Relaxed structures: InScZnO4

A uniaxial stress strained InScZnO4 along [1-100]. Positive strain is tensile. The atoms and the rest of the lattice relaxed, so that the only stress is the imposed one.

InScZnO4 (R3m), relaxed in LAK (VASP):
{"group": "R3m", "cell": {"a": 3.441, "c": 26.709}, "sites": [["In", "3a", 0, 0, 0.0007], ["O", "3a", 0, 0, 0.1208], ["O", "3a", 0, 0, 0.2959], ["O", "3a", 0, 0, 0.7072], ["O", "3a", 0, 0, 0.8673], ["Sc", "3a", 0, 0, 0.7867], ["Zn", "3a", 0, 0, 0.2214]]}

InScZnO4 (R3m), -3% uniaxial strain along [1-100], relaxed in PBEsol (VASP):
{"group": "Cm", "cell": {"a": 5.709, "b": 3.464, "c": 9.039, "beta": 101.69}, "sites": [["In", "2a", 0, 0, 0.9982], ["O", "2a", 0.141, 0, 0.3986], ["O", "2a", 0.2017, 0.5, 0.1137], ["O", "2a", 0.2949, 0, 0.8767], ["O", "2a", 0.3701, 0.5, 0.637], ["Sc", "2a", 0.2119, 0, 0.6395], ["Zn", "2a", 0.2804, 0.5, 0.3362]]}

InScZnO4 (R3m), -1.5% uniaxial strain along [1-100], relaxed in PBEsol (VASP):
{"group": "Cm", "cell": {"a": 5.797, "b": 3.432, "c": 9.033, "beta": 102.12}, "sites": [["In", "2a", 0.4998, 0.5, 0.9984], ["O", "2a", 0.1367, 0, 0.3981], ["O", "2a", 0.2031, 0.5, 0.1134], ["O", "2a", 0.2935, 0, 0.8771], ["O", "2a", 0.3746, 0.5, 0.6369], ["Sc", "2a", 0.2126, 0, 0.6396], ["Zn", "2a", 0.2797, 0.5, 0.3364]]}

InScZnO4 (R3m), +1.5% uniaxial strain along [1-100], relaxed in PBEsol (VASP):
{"group": "Cm", "cell": {"a": 5.974, "b": 3.374, "c": 9.014, "beta": 102.97}, "sites": [["In", "2a", 0.4992, 0.5, 0.9988], ["O", "2a", 0.1291, 0, 0.3972], ["O", "2a", 0.2051, 0.5, 0.1129], ["O", "2a", 0.292, 0, 0.8779], ["O", "2a", 0.3824, 0.5, 0.6366], ["Sc", "2a", 0.2138, 0, 0.6396], ["Zn", "2a", 0.2784, 0.5, 0.3371]]}

InScZnO4 (R3m), +3% uniaxial strain along [1-100], relaxed in PBEsol (VASP):
{"group": "Cm", "cell": {"a": 6.062, "b": 3.349, "c": 9.0, "beta": 103.4}, "sites": [["In", "2a", 0.4989, 0.5, 0.9992], ["O", "2a", 0.1259, 0, 0.3966], ["O", "2a", 0.2056, 0.5, 0.1127], ["O", "2a", 0.2917, 0, 0.8782], ["O", "2a", 0.3857, 0.5, 0.6362], ["Sc", "2a", 0.2143, 0, 0.6395], ["Zn", "2a", 0.278, 0.5, 0.3376]]}

InScZnO4 (R3m), +3% uniaxial strain along [1-100], relaxed in LAK (VASP):
{"group": "Cm", "cell": {"a": 6.139, "b": 3.389, "c": 9.098, "beta": 103.4}, "sites": [["In", "2a", 0.0015, 0, 0.0014], ["O", "2a", 0.1145, 0, 0.3631], ["O", "2a", 0.2075, 0.5, 0.121], ["O", "2a", 0.2957, 0, 0.8882], ["O", "2a", 0.3732, 0.5, 0.6028], ["Sc", "2a", 0.286, 0.5, 0.3601], ["Zn", "2a", 0.2215, 0, 0.6634]]}

InScZnO4 (R3m), +3% uniaxial strain along [1-100], other dimensions held, relaxed in PBEsol (VASP):
{"group": "Cm", "cell": {"a": 6.062, "b": 3.398, "c": 9.039, "beta": 102.92}, "sites": [["In", "2a", 0.0013, 0, 0.0012], ["O", "2a", 0.1164, 0, 0.3634], ["O", "2a", 0.2074, 0.5, 0.1216], ["O", "2a", 0.2962, 0, 0.8878], ["O", "2a", 0.3715, 0.5, 0.6028], ["Sc", "2a", 0.2858, 0.5, 0.3604], ["Zn", "2a", 0.2214, 0, 0.6629]]}
